In2Ga3PSb4 (R3m)

The starting structure is that of GaSb (F-43m), with 2/5 of the Ga replaced by In and 1/5 of the Sb replaced by P in one ordered arrangement.

Method
PBE: plane-wave DFT (VASP), gave the structure
PET-MAD-S 1.6: machine-learned potential, relaxed for itself

Computing times, on virtual CPUs of a shared server
Method | k-points | One run
PBE (VASP) | 7×7×7 | 3.8 min on 2 CPUs
r2SCAN (VASP) | 7×7×7 | 7.6 min on 6 CPUs
PET-MAD-S 1.6 | n/a | under 1 s on 1 CPU
One run is the wall time to compute the 10-atom cell from scratch, at fixed geometry with those k-points, plus any analysis of its bands, orbitals and charges, which differs between methods.

The density of states is a broadened average over interpolated bands, and can be 20% or more from the value at the Fermi level itself. The orbitals' densities at the program's own Fermi level add up to more than the PBE density of states. Two such values in three are over 10% too low, and some by half. The formation energy's elemental references include orthorhombic P. A review of the runs doubts the density of states from PBE (VASP) and r2SCAN (VASP), as the k-mesh, or the interpolation on it, may be too coarse.

Properties
Formation energy (eV/atom): PBE gives −0.109, PET-MAD-S 1.6 gives −0.198
Volume per atom (Å³): PBE gives 30.68, PET-MAD-S 1.6 gives 29.57
Bulk modulus (GPa): PET-MAD-S 1.6 gives 47
Density of states at E_F (states/eV per atom): PBE gives 0.09

It has no band gap in PBE.

Stability
At 0 K, PET-MAD-S 1.6 finds no imaginary vibration in a supercell of 40 atoms.

Structure
The crystal is trigonal (R3m). Its primitive cell in extended XYZ format, in Å:
10
Lattice="0 2.2111 -3.8297 0 -4.4222 0 -18.1182 0 2.5532" pbc="T T T"
P -8.18 0 0
Ga -0.002 0 0
Ga -7.547 -2.211 -1.277
Ga -10.57 0 0
In -3.744 0 -2.553
In -14.311 -2.211 1.277
Sb -0.887 0 -2.553
Sb -4.854 -2.211 -1.277
Sb -11.466 -2.211 1.277
Sb -15.441 -2.211 -1.277